Crystal record: Ba2ScO3 (Immm)

This crystal was derived from Ba2BiO3 (Immm) by replacing Bi by Sc.

How was it computed?
We optimised the atoms and lattice with plane-wave r2SCAN in our DFT code, keeping the symmetry. For comparison we relaxed it with PBEsol (our DFT code), the machine-learned potential MACE-MPA-0 and the hybrid HSEsol (our DFT code).

Computing times, on virtual CPUs of a shared Intel Xeon server
Method | k-points | One run
r2SCAN (our DFT code) | 10×10×10 | 4.2 min on 1 CPU
PBEsol (our DFT code) | 10×10×10 | 2.8 min on 2 CPUs
MS-B86bl (VASP) | 10×10×10 | not given
r2SCAN+D3(BJ) (our DFT code) | 10×10×10 | 2 min on 2 CPUs
HSE06 (our DFT code) | 8×8×8 | 2.2 min on 6 CPUs
HSEsol (our DFT code) | 8×8×8 | 2.3 min on 6 CPUs
MACE-MPA-0 | n/a | 1 s on 1 CPU
One run is the wall time to compute the 6-atom cell from scratch, at fixed geometry with those k-points, plus any analysis of its bands, orbitals and charges, which differs between methods.

HSEsol tends to make a metal's bands too wide and its moments too large, so a GGA is often nearer to measurement. HSEsol is HSE06's screened hybrid on PBEsol in place of PBE. The density of states is a broadened average over interpolated bands, and can be 20% or more from the value at the Fermi level itself.

Where are the atoms?
The crystal is orthorhombic (Immm). Its primitive cell in extended XYZ format, in Å:
6
Lattice="-3.8468 0 0 0 4.1842 0 1.9234 -2.0921 -6.8791" pbc="T T T"
O 0 2.092 0
O -1.923 2.092 -4.784
O 0 0 -2.095
Ba -1.923 2.092 -2.071
Ba 0 0 -4.808
Sc 0 0 0

What does the calculation predict?
Property | r2SCAN | PBEsol | MACE-MPA-0 | HSEsol
Formation energy (eV/atom) | −2.962 | −2.802 | −2.791 | n/a
Volume per atom (Å³) | 18.45 | 17.93 | 19.51 | 17.80
Bulk modulus (GPa) | n/a | n/a | 70 | n/a
Density of states at E_F (states/eV per atom) | 0.12 | 0.14 | n/a | 0.10
Highest phonon at Γ (cm⁻¹) | 456 | 453 | 387 | n/a

It has no band gap in r2SCAN. It has none in HSE06 or HSEsol either.

What is known of its stability?
At 0 K, r2SCAN finds no imaginary vibration at the zone centre.